Relaxed structures: SnGe4Te5

In SnGe4Te5, every Te atom was replaced by S or Se. Each began in the structure of SnGe4Te5, and the atoms and the lattice relaxed within its symmetry.

SnGe4Te5 (R3m), relaxed in PBEsol (VASP):
{"group": "R3m", "cell": {"a": 4.214, "c": 52.939}, "sites": [["Ge", "3a", 0, 0, 0.2009], ["Ge", "3a", 0, 0, 0.5991], ["Ge", "3a", 0, 0, 0.8028], ["Ge", "3a", 0, 0, 0.9972], ["Sn", "3a", 0, 0, 0.3998], ["Te", "3a", 0, 0, 0.1081], ["Te", "3a", 0, 0, 0.3025], ["Te", "3a", 0, 0, 0.5061], ["Te", "3a", 0, 0, 0.7002], ["Te", "3a", 0, 0, 0.9043]]}

SnGe4Te5 (R3m), relaxed in rSCAN (VASP):
{"group": "R3m", "cell": {"a": 4.245, "c": 56.118}, "sites": [["Ge", "3a", 0, 0, 0.1996], ["Ge", "3a", 0, 0, 0.5978], ["Ge", "3a", 0, 0, 0.8013], ["Ge", "3a", 0, 0, 0.9957], ["Sn", "3a", 0, 0, 0.3983], ["Te", "3a", 0, 0, 0.1094], ["Te", "3a", 0, 0, 0.3038], ["Te", "3a", 0, 0, 0.5076], ["Te", "3a", 0, 0, 0.7018], ["Te", "3a", 0, 0, 0.9058]]}

SnGe4Te5 (R3m), relaxed in revPBE (SIESTA):
{"group": "R3m", "cell": {"a": 4.34, "c": 56.872}, "sites": [["Ge", "3a", 0, 0, 0.1997], ["Ge", "3a", 0, 0, 0.598], ["Ge", "3a", 0, 0, 0.8014], ["Ge", "3a", 0, 0, 0.9963], ["Sn", "3a", 0, 0, 0.3986], ["Te", "3a", 0, 0, 0.1089], ["Te", "3a", 0, 0, 0.3038], ["Te", "3a", 0, 0, 0.5071], ["Te", "3a", 0, 0, 0.7018], ["Te", "3a", 0, 0, 0.9055]]}

SnGe4S5 (R3m), relaxed in revPBE (SIESTA):
{"group": "R3m", "cell": {"a": 3.932, "c": 51.261}, "sites": [["Ge", "3a", 0, 0, 0.0041], ["Ge", "3a", 0, 0, 0.1983], ["Ge", "3a", 0, 0, 0.4021], ["Ge", "3a", 0, 0, 0.8003], ["S", "3a", 0, 0, 0.0944], ["S", "3a", 0, 0, 0.2987], ["S", "3a", 0, 0, 0.4926], ["S", "3a", 0, 0, 0.6964], ["S", "3a", 0, 0, 0.8906], ["Sn", "3a", 0, 0, 0.6016]]}

SnGe4Se5 (R3m), relaxed in rSCAN (VASP) (doubtful: it relaxed to a cell whose proportions differ from the given one's by over 8%):
{"group": "R3m", "cell": {"a": 3.969, "c": 54.162}, "sites": [["Ge", "3a", 0, 0, 0.1994], ["Ge", "3a", 0, 0, 0.5971], ["Ge", "3a", 0, 0, 0.8014], ["Ge", "3a", 0, 0, 0.9949], ["Se", "3a", 0, 0, 0.1104], ["Se", "3a", 0, 0, 0.3039], ["Se", "3a", 0, 0, 0.5084], ["Se", "3a", 0, 0, 0.7018], ["Se", "3a", 0, 0, 0.9062], ["Sn", "3a", 0, 0, 0.3975]]}

SnGe4Se5 (R3m), relaxed in revPBE (SIESTA):
{"group": "R3m", "cell": {"a": 4.097, "c": 54.602}, "sites": [["Ge", "3a", 0, 0, 0.1993], ["Ge", "3a", 0, 0, 0.5976], ["Ge", "3a", 0, 0, 0.8011], ["Ge", "3a", 0, 0, 0.9958], ["Se", "3a", 0, 0, 0.1094], ["Se", "3a", 0, 0, 0.3041], ["Se", "3a", 0, 0, 0.5076], ["Se", "3a", 0, 0, 0.7021], ["Se", "3a", 0, 0, 0.9059], ["Sn", "3a", 0, 0, 0.3982]]}
